Relaxed structures: BaN3Cl

One point defect at a time was put into BaN3Cl: N vacancy (2-fold site); N-on-Cl antisite; Ar interstitial. The perfect cell has 30 atoms. Its lattice was held, and the atoms relaxed.

BaN3Cl (P21/m), relaxed in r2SCAN+rVV10:
{"group": "P2_1/m", "cell": {"a": 5.573, "b": 4.486, "c": 7.742, "beta": 101.76}, "sites": [["Ba", "2e", 0.1822, 0.25, 0.2619], ["Cl", "2e", 0.2641, 0.75, 0.5549], ["N", "2e", 0.1393, 0.25, 0.8774], ["N", "2e", 0.348, 0.25, 0.8677], ["N", "2e", 0.4453, 0.75, 0.1399]]}

A neutral N vacancy (2-fold site) in BaN3Cl (P21/m), 30-atom cell, spin-polarized, relaxed in HSE06:
29
Lattice="-5.6058 -4.5294 -0.0143 4.0425 0 7.7743 -5.6058 9.0588 -0.0143" pbc="T T T"
N -6.594 1.083 0.842
N -0.998 1.135 0.902
N -6.561 5.644 0.881
N -2.166 1.111 1.037
N -7.75 1.15 1.047
N -7.729 5.644 1.014
N -8.879 5.646 1.133
N -3.315 1.081 1.162
N -3.282 5.743 1.251
Ba -4.999 -1.16 2.04
Ba -4.924 3.411 1.976
Ba -4.983 7.92 2.071
Cl -2.212 -1.185 3.511
Cl -7.751 3.418 3.48
Cl -2.148 3.377 3.535
Cl -5.011 1.19 4.149
Cl 0.546 1.093 4.279
Cl -5.006 5.645 4.273
Ba -2.253 -3.423 5.728
Ba -2.302 1.037 5.693
Ba -2.122 5.676 5.699
N 1.678 -1.162 6.619
N -3.833 3.388 6.609
N 1.238 3.509 6.626
N 0.525 -1.169 6.712
N -4.988 3.397 6.709
N -0.644 -1.176 6.825
N -6.155 3.404 6.824
N 0.104 3.646 6.854

A neutral N vacancy (2-fold site) in BaN3Cl (P21/m), 30-atom cell, spin-polarized, relaxed in PBEsol:
29
Lattice="-5.5534 -4.4485 -0.0064 3.9941 0 7.5868 -5.5534 8.8971 -0.0064" pbc="T T T"
N -6.518 1.071 0.856
N -0.978 1.13 0.891
N -6.494 5.556 0.875
N -7.696 1.118 1.013
N -2.162 1.105 1.012
N -7.675 5.556 0.996
N -3.324 1.071 1.137
N -8.839 5.556 1.105
N -3.301 5.616 1.17
Ba -4.905 3.341 1.927
Ba -4.961 -1.127 2.005
Ba -4.956 7.784 2.005
Cl -2.195 -1.141 3.414
Cl -2.147 3.33 3.437
Cl -7.696 3.357 3.372
Cl -4.969 1.165 4.129
Cl 0.542 1.073 4.186
Cl -4.972 5.55 4.19
Ba -2.239 -3.345 5.598
Ba -2.245 1.05 5.589
Ba -2.141 5.602 5.563
N 1.692 -1.137 6.471
N -3.775 3.348 6.478
N 1.292 3.351 6.461
N 0.525 -1.138 6.56
N -4.945 3.352 6.561
N -0.656 -1.139 6.664
N -6.126 3.355 6.655
N 0.161 3.43 6.732

A neutral N vacancy (2-fold site) in BaN3Cl (P21/m), 30-atom cell, spin-polarized, relaxed in r2SCAN:
29
Lattice="-5.6011 -4.5199 -0.0083 4.0309 0 7.6865 -5.6011 9.0398 -0.0083" pbc="T T T"
N -6.587 1.078 0.869
N -0.998 1.148 0.905
N -6.56 5.645 0.89
N -7.76 1.136 1.024
N -2.177 1.119 1.017
N -7.738 5.643 0.999
N -3.335 1.082 1.126
N -8.898 5.642 1.093
N -3.311 5.715 1.179
Ba -4.944 3.399 1.941
Ba -4.998 -1.15 2.025
Ba -4.994 7.906 2.031
Cl -7.758 3.41 3.418
Cl -2.213 -1.165 3.461
Cl -2.16 3.381 3.479
Cl 0.551 1.084 4.24
Cl -5.002 1.196 4.156
Cl -5.004 5.634 4.25
Ba -2.137 5.677 5.646
Ba -2.254 -3.403 5.676
Ba -2.267 1.063 5.664
N 1.697 -1.156 6.584
N -3.816 3.394 6.592
N 1.255 3.446 6.553
N 0.534 -1.159 6.66
N -6.158 3.404 6.747
N -4.981 3.399 6.663
N -0.643 -1.162 6.752
N 0.11 3.526 6.771

A neutral N vacancy (2-fold site) in BaN3Cl (P21/m), 30-atom cell, spin-polarized, relaxed in r2SCAN+rVV10:
29
Lattice="-5.5728 -4.4864 0.0015 3.9972 0 7.5787 -5.5728 8.9728 0.0015" pbc="T T T"
N -6.557 1.065 0.886
N -0.999 1.153 0.901
N -6.531 5.611 0.904
N -7.734 1.12 1.015
N -2.179 1.118 1.002
N -7.71 5.607 0.998
N -3.338 1.074 1.1
N -8.871 5.604 1.078
N -3.316 5.664 1.136
Ba -4.938 3.372 1.913
Ba -4.979 -1.137 2.011
Ba -4.981 7.849 2.003
Cl -2.204 -1.146 3.411
Cl -7.728 3.38 3.37
Cl -2.16 3.359 3.424
Cl -4.969 1.195 4.134
Cl 0.552 1.071 4.189
Cl -4.978 5.591 4.213
Ba -2.242 -3.373 5.607
Ba -2.232 1.073 5.609
Ba -2.123 5.632 5.585
N 1.699 -1.147 6.518
N -3.789 3.374 6.541
N 1.22 3.394 6.467
N 0.535 -1.149 6.58
N -4.955 3.38 6.594
N -0.643 -1.151 6.66
N -6.133 3.385 6.659
N 0.069 3.453 6.659

A neutral N-on-Cl antisite in BaN3Cl (P21/m), 30-atom cell, spin-polarized, relaxed in HSE06:
30
Lattice="-5.6058 -4.5294 -0.0143 4.0425 0 7.7743 -5.6058 9.0588 -0.0143" pbc="T T T"
N -6.596 1.111 0.893
N -0.973 1.16 0.908
N -6.582 5.655 0.907
N -7.766 1.115 1.009
N -2.134 1.105 1.067
N -3.312 5.647 1.122
N -7.744 5.708 1.065
N -3.281 1.056 1.211
N -8.891 5.757 1.208
Ba -5.027 -1.124 2.005
Ba -5.008 3.384 2.021
Ba -5.059 7.934 2.046
Cl -7.785 3.401 3.459
Cl -2.192 3.379 3.469
N -1.83 -1.115 3.661
Cl -5.001 1.078 4.238
Cl 0.61 1.184 4.248
Cl -5.011 5.665 4.244
Ba -2.185 -3.306 5.64
Ba -2.206 1.04 5.652
Ba -2.198 5.658 5.705
N -3.903 -1.153 6.618
N 1.741 -1.109 6.603
N -3.89 3.393 6.584
N 0.59 -1.114 6.713
N -5.044 3.404 6.689
N 0.548 3.37 6.725
N -0.578 -1.119 6.839
N -6.212 3.414 6.806
N -0.62 3.363 6.833

A neutral N-on-Cl antisite in BaN3Cl (P21/m), 30-atom cell, spin-polarized, relaxed in PBEsol:
30
Lattice="-5.5534 -4.4485 -0.0064 3.9941 0 7.5868 -5.5534 8.8971 -0.0064" pbc="T T T"
N -6.518 1.087 0.888
N -0.94 1.151 0.889
N -6.502 5.547 0.899
N -7.7 1.093 0.99
N -2.113 1.095 1.043
N -7.677 5.597 1.049
N -3.313 5.547 1.085
N -3.275 1.048 1.184
N -8.838 5.64 1.185
Ba -4.962 -1.104 1.985
Ba -4.964 3.324 1.975
Ba -5.014 7.793 1.986
Cl -7.722 3.338 3.366
Cl -2.171 3.325 3.371
N -1.831 -1.102 3.571
Cl -4.964 1.074 4.171
Cl 0.585 1.14 4.169
Cl -4.972 5.573 4.164
Ba -2.175 -3.249 5.512
Ba -2.196 1.025 5.529
Ba -2.184 5.559 5.575
N -3.832 3.333 6.443
N -3.853 -1.133 6.48
N 1.751 -1.088 6.465
N -5 3.346 6.536
N 0.585 -1.094 6.562
N 0.532 3.307 6.568
N -6.182 3.359 6.638
N -0.597 -1.1 6.672
N -0.649 3.299 6.66

A neutral N-on-Cl antisite in BaN3Cl (P21/m), 30-atom cell, spin-polarized, relaxed in r2SCAN:
30
Lattice="-5.6011 -4.5199 -0.0083 4.0309 0 7.6865 -5.6011 9.0398 -0.0083" pbc="T T T"
N -6.579 1.1 0.906
N -0.952 1.183 0.907
N -6.571 5.628 0.909
N -7.758 1.109 0.995
N -2.122 1.133 1.044
N -7.744 5.668 1.039
N -3.32 5.636 1.076
N -3.282 1.088 1.164
N -8.904 5.704 1.153
Ba -4.954 -1.121 2.026
Ba -5 3.38 1.998
Ba -5.075 7.914 1.998
Cl -7.794 3.393 3.407
Cl -2.175 3.379 3.419
N -1.938 -1.123 3.556
Cl -4.997 1.1 4.229
Cl 0.591 1.14 4.226
Cl -5.018 5.671 4.22
Ba -2.196 -3.306 5.596
Ba -2.214 1.046 5.616
Ba -2.202 5.649 5.649
N -3.899 -1.152 6.581
N 1.759 -1.105 6.589
N -5.041 3.4 6.634
N -3.877 3.388 6.555
N 0.596 -1.111 6.667
N -6.219 3.411 6.725
N -0.639 3.352 6.746
N 0.538 3.36 6.661
N -0.582 -1.116 6.761

A neutral N-on-Cl antisite in BaN3Cl (P21/m), 30-atom cell, spin-polarized, relaxed in r2SCAN+rVV10:
30
Lattice="-5.5728 -4.4864 0.0015 3.9972 0 7.5787 -5.5728 8.9728 0.0015" pbc="T T T"
N -6.542 1.086 0.918
N -0.938 1.19 0.905
N -6.539 5.578 0.915
N -7.722 1.098 0.992
N -2.11 1.14 1.029
N -7.714 5.613 1.03
N -3.313 5.596 1.047
N -3.271 1.097 1.136
N -8.874 5.642 1.127
Ba -4.896 -1.112 2.03
Ba -4.979 3.355 1.978
Ba -5.067 7.853 1.965
Cl -7.77 3.368 3.361
Cl -2.16 3.357 3.368
N -1.997 -1.119 3.464
Cl -4.98 1.108 4.203
Cl 0.574 1.109 4.186
Cl -5.001 5.635 4.185
Ba -2.194 -3.285 5.532
Ba -2.211 1.043 5.556
Ba -2.196 5.608 5.582
N -3.883 -1.144 6.514
N 1.755 -1.096 6.532
N -3.856 3.362 6.496
N 0.591 -1.102 6.591
N -0.653 3.326 6.648
N 0.526 3.334 6.573
N -6.2 3.389 6.635
N -5.021 3.376 6.56
N -0.588 -1.108 6.667

A neutral Ar interstitial in BaN3Cl (P21/m), 30-atom cell, relaxed in HSE06:
31
Lattice="-5.6058 -4.5294 -0.0143 4.0425 0 7.7743 -5.6058 9.0588 -0.0143" pbc="T T T"
Ar -7.327 3.315 0.6
N -6.636 0.585 0.936
N -6.576 6.095 0.898
N -0.959 1.048 0.966
N -7.725 5.973 1.045
N -7.787 0.665 1.112
N -2.122 1.065 1.114
N -3.272 1.083 1.247
N -8.867 5.795 1.158
N -3.325 5.326 1.277
Ba -4.918 -1.247 2.084
Ba -4.877 7.965 2.05
Ba -4.791 3.257 2.447
Cl -2.126 -1.148 3.541
Cl -2.019 3.226 3.572
Cl -7.679 3.344 3.688
Cl -5.029 5.807 4.231
Cl -5.062 0.851 4.339
Cl 0.624 1.044 4.321
Ba -2.245 5.595 5.745
Ba -2.228 -3.395 5.775
Ba -2.204 0.98 5.752
N -4.146 3.355 5.774
N -5.188 3.363 6.276
N -3.973 -1.272 6.629
N 1.691 -1.137 6.608
N 0.542 -1.156 6.716
N -0.626 -1.176 6.842
N 0.482 3.251 6.77
N -6.242 3.366 6.791
N -0.681 3.249 6.909

A neutral Ar interstitial in BaN3Cl (P21/m), 30-atom cell, relaxed in PBEsol:
31
Lattice="-5.5534 -4.4485 -0.0064 3.9941 0 7.5868 -5.5534 8.8971 -0.0064" pbc="T T T"
Ar -7.294 3.26 0.507
N -0.926 1.028 0.949
N -6.466 5.95 0.913
N -6.53 0.631 0.979
N -7.632 5.852 1.046
N -7.698 0.685 1.142
N -2.103 1.039 1.084
N -8.79 5.68 1.14
N -3.266 1.052 1.208
N -3.304 5.253 1.284
Ba -4.869 -1.235 2.045
Ba -4.814 7.831 1.999
Ba -4.781 3.186 2.373
Cl -2.102 -1.114 3.447
Cl -2.006 3.145 3.458
Cl -7.619 3.282 3.58
Cl -5.007 5.732 4.152
Cl -5.038 0.794 4.272
Cl 0.607 1.03 4.26
N -4.148 3.286 5.521
Ba -2.212 -3.328 5.643
Ba -2.202 0.974 5.635
Ba -2.252 5.475 5.606
N -5.182 3.292 6.066
N -3.906 -1.229 6.522
N 1.704 -1.126 6.468
N 0.541 -1.138 6.573
N -6.228 3.291 6.623
N -0.64 -1.151 6.69
N 0.484 3.209 6.652
N -0.693 3.203 6.787

A neutral Ar interstitial in BaN3Cl (P21/m), 30-atom cell, relaxed in r2SCAN:
31
Lattice="-5.6011 -4.5199 -0.0083 4.0309 0 7.6865 -5.6011 9.0398 -0.0083" pbc="T T T"
Ar -7.364 3.305 0.503
N -6.533 6.024 0.939
N -6.592 0.645 0.997
N -0.947 1.049 0.962
N -7.757 0.7 1.144
N -2.121 1.058 1.085
N -8.852 5.769 1.127
N -7.696 5.931 1.053
N -3.281 1.068 1.195
N -3.312 5.336 1.27
Ba -4.864 7.957 2.02
Ba -4.908 -1.256 2.064
Ba -4.82 3.242 2.387
Cl -2.125 -1.13 3.491
Cl -2.029 3.194 3.507
Cl -7.682 3.339 3.623
Cl -5.04 5.83 4.201
Cl -5.076 0.809 4.318
Cl 0.619 1.047 4.315
N -4.211 3.345 5.599
Ba -2.225 -3.381 5.721
Ba -2.217 0.99 5.715
Ba -2.268 5.566 5.687
N -5.237 3.346 6.149
N -3.949 -1.251 6.624
N 1.709 -1.139 6.583
N 0.549 -1.152 6.672
N -6.274 3.341 6.713
N 0.493 3.26 6.749
N -0.628 -1.168 6.777
N -0.679 3.255 6.882

A neutral Ar interstitial in BaN3Cl (P21/m), 30-atom cell, relaxed in r2SCAN+rVV10:
31
Lattice="-5.5728 -4.4864 0.0015 3.9972 0 7.5787 -5.5728 8.9728 0.0015" pbc="T T T"
Ar -7.345 3.279 0.447
N -6.54 0.68 1.041
N -0.941 1.042 0.956
N -6.476 5.939 0.969
N -2.116 1.046 1.065
N -8.802 5.719 1.11
N -7.644 5.867 1.062
N -7.709 0.719 1.169
N -3.277 1.053 1.161
N -3.295 5.312 1.263
Ba -4.885 -1.256 2.044
Ba -4.837 7.905 1.991
Ba -4.818 3.215 2.345
Cl -2.117 -1.111 3.438
Cl -2.028 3.155 3.449
Cl -7.654 3.315 3.569
Cl -5.029 5.811 4.162
Cl -5.064 0.777 4.287
Cl 0.607 1.042 4.281
N -4.239 3.319 5.462
Ba -2.275 5.512 5.616
Ba -2.217 -3.351 5.651
Ba -2.218 0.99 5.66
N -5.25 3.316 6.036
N 1.706 -1.134 6.518
N -3.922 -1.233 6.582
N 0.546 -1.142 6.597
N -6.272 3.305 6.628
N -0.632 -1.154 6.692
N 0.491 3.243 6.687
N -0.683 3.238 6.81
